Relaxed structures: InGaTe2

Biaxial strain was applied to InGaTe2 in the (100) plane. Positive strain is tensile. The atoms and the rest of the lattice relaxed, so that the only stress is the imposed one.

InGaTe2 (I4/mcm), relaxed in PBEsol (GPAW):
{"group": "I4/mcm", "cell": {"a": 8.241, "c": 6.67}, "sites": [["Ga", "4b", 0, 0.5, 0.25], ["In", "4a", 0, 0, 0.25], ["Te", "8h", 0.1776, 0.3224, 0.5]]}

InGaTe2 (I4/mcm), relaxed in SOGGA (VASP):
{"group": "I4/mcm", "cell": {"a": 8.146, "c": 6.639}, "sites": [["Ga", "4b", 0, 0.5, 0.25], ["In", "4a", 0, 0, 0.25], ["Te", "8h", 0.1796, 0.3204, 0.5]]}

InGaTe2 (I4/mcm), -1% biaxial strain in the (100) plane, relaxed in r2SCAN (VASP):
{"group": "Ibam", "cell": {"a": 8.451, "b": 8.607, "c": 6.717}, "sites": [["Ga", "4b", 0, 0.5, 0.25], ["In", "4a", 0, 0, 0.25], ["Te", "8j", 0.1702, 0.3307, 0.5]]}

InGaTe2 (I4/mcm), -1% biaxial strain in the (100) plane, relaxed in PBEsol (GPAW):
{"group": "Ibam", "cell": {"a": 8.158, "b": 8.308, "c": 6.604}, "sites": [["Ga", "4b", 0, 0.5, 0.25], ["In", "4a", 0, 0, 0.25], ["Te", "8j", 0.1787, 0.3219, 0.5]]}

InGaTe2 (I4/mcm), -1% biaxial strain in the (100) plane, relaxed in SOGGA (VASP):
{"group": "Ibam", "cell": {"a": 8.067, "b": 8.213, "c": 6.571}, "sites": [["Ga", "4b", 0, 0.5, 0.25], ["In", "4a", 0, 0, 0.25], ["Te", "8j", 0.1807, 0.3196, 0.5]]}

InGaTe2 (I4/mcm), -2% biaxial strain in the (100) plane, relaxed in r2SCAN (VASP):
{"group": "Ibam", "cell": {"a": 8.366, "b": 8.695, "c": 6.649}, "sites": [["Ga", "4b", 0, 0.5, 0.25], ["In", "4a", 0, 0, 0.25], ["Te", "8j", 0.1713, 0.3306, 0.5]]}

InGaTe2 (I4/mcm), -2% biaxial strain in the (100) plane, relaxed in PBEsol (GPAW):
{"group": "Ibam", "cell": {"a": 8.076, "b": 8.381, "c": 6.537}, "sites": [["Ga", "4b", 0, 0.5, 0.25], ["In", "4a", 0, 0, 0.25], ["Te", "8j", 0.1796, 0.3213, 0.5]]}

InGaTe2 (I4/mcm), -2% biaxial strain in the (100) plane, relaxed in SOGGA (VASP):
{"group": "Ibam", "cell": {"a": 7.986, "b": 8.283, "c": 6.504}, "sites": [["Ga", "4b", 0, 0.5, 0.25], ["In", "4a", 0, 0, 0.25], ["Te", "8j", 0.1815, 0.319, 0.5]]}

InGaTe2 (I4/mcm), -3% biaxial strain in the (100) plane, relaxed in r2SCAN (VASP):
{"group": "Ibam", "cell": {"a": 8.28, "b": 8.784, "c": 6.581}, "sites": [["Ga", "4b", 0, 0.5, 0.25], ["In", "4a", 0, 0, 0.25], ["Te", "8j", 0.1724, 0.3304, 0.5]]}

InGaTe2 (I4/mcm), -3% biaxial strain in the (100) plane, relaxed in PBEsol (GPAW):
{"group": "Ibam", "cell": {"a": 7.994, "b": 8.463, "c": 6.471}, "sites": [["Ga", "4b", 0, 0.5, 0.25], ["In", "4a", 0, 0, 0.25], ["Te", "8j", 0.1804, 0.3208, 0.5]]}

InGaTe2 (I4/mcm), -3% biaxial strain in the (100) plane, relaxed in SOGGA (VASP):
{"group": "Ibam", "cell": {"a": 7.904, "b": 8.362, "c": 6.438}, "sites": [["Ga", "4b", 0, 0.5, 0.25], ["In", "4a", 0, 0, 0.25], ["Te", "8j", 0.1822, 0.3184, 0.5]]}

InGaTe2 (I4/mcm), -3% biaxial strain in the (100) plane, other dimensions held, relaxed in r2SCAN (VASP):
{"group": "Ibam", "cell": {"a": 8.28, "b": 8.536, "c": 6.581}, "sites": [["Ga", "4b", 0, 0.5, 0.25], ["In", "4a", 0, 0, 0.25], ["Te", "8j", 0.1737, 0.3274, 0.5]]}

InGaTe2 (I4/mcm), -3% biaxial strain in the (100) plane, other dimensions held, relaxed in PBEsol (GPAW):
{"group": "Ibam", "cell": {"a": 7.994, "b": 8.241, "c": 6.471}, "sites": [["Ga", "4b", 0, 0.5, 0.25], ["In", "4a", 0, 0, 0.25], ["Te", "8j", 0.182, 0.3184, 0.5]]}

InGaTe2 (I4/mcm), -3% biaxial strain in the (100) plane, other dimensions held, relaxed in SOGGA (VASP):
{"group": "Ibam", "cell": {"a": 7.904, "b": 8.149, "c": 6.438}, "sites": [["Ga", "4b", 0, 0.5, 0.25], ["In", "4a", 0, 0, 0.25], ["Te", "8j", 0.184, 0.3163, 0.5]]}
